Relaxed structures: CuAlCr2Se6

In CuAlCr2Se6, every Al atom was replaced by Sc, Ga or In. Each began in the structure of CuAlCr2Se6, and the atoms and the lattice relaxed within its symmetry.

CuScCr2Se6 (R3), held on the lattice of CuAlCr2Se6, spin-polarized, relaxed in PBEsol (Quantum ESPRESSO):
{"group": "R3", "cell": {"a": 6.236, "c": 16.872}, "sites": [["Cr", "3a", 0, 0, 0.3186], ["Cr", "3a", 0, 0, 0.6507], ["Cu", "3a", 0, 0, 0.1444], ["Sc", "3a", 0, 0, 0.9805], ["Se", "9b", 0.0234, 0.686, 0.2317], ["Se", "9b", 0.0249, 0.3354, 0.4036]]}
